Relaxed structures: CdZnIn4O8

In CdZnIn4O8, every In atom was replaced by Al, Sc or Ga. Each began in the structure of CdZnIn4O8, and the atoms and the lattice relaxed within its symmetry.

CdZnSc4O8 (F-43m), relaxed in PBE (VASP):
{"group": "F-43m", "cell": {"a": 8.961}, "sites": [["Cd", "4b", 0, 0, 0.5], ["O", "16e", 0.1156, 0.1156, 0.8844], ["O", "16e", 0.1409, 0.1409, 0.3591], ["Sc", "16e", 0.1252, 0.1252, 0.1252], ["Zn", "4d", 0.25, 0.25, 0.75]]}

CdZnGa4O8 (F-43m), relaxed in PBE (VASP):
{"group": "F-43m", "cell": {"a": 8.618}, "sites": [["Cd", "4b", 0, 0, 0.5], ["Ga", "16e", 0.1253, 0.1253, 0.1253], ["O", "16e", 0.1129, 0.1129, 0.8871], ["O", "16e", 0.1428, 0.1428, 0.3572], ["Zn", "4d", 0.25, 0.25, 0.75]]}

CdZnGa4O8 (F-43m), held on the lattice of CdZnIn4O8, relaxed in PBE (VASP):
{"group": "F-43m", "cell": {"a": 9.201}, "sites": [["Cd", "4b", 0, 0, 0.5], ["Ga", "16e", 0.126, 0.126, 0.126], ["O", "16e", 0.11, 0.11, 0.89], ["O", "16e", 0.1444, 0.1444, 0.3556], ["Zn", "4d", 0.25, 0.25, 0.75]]}
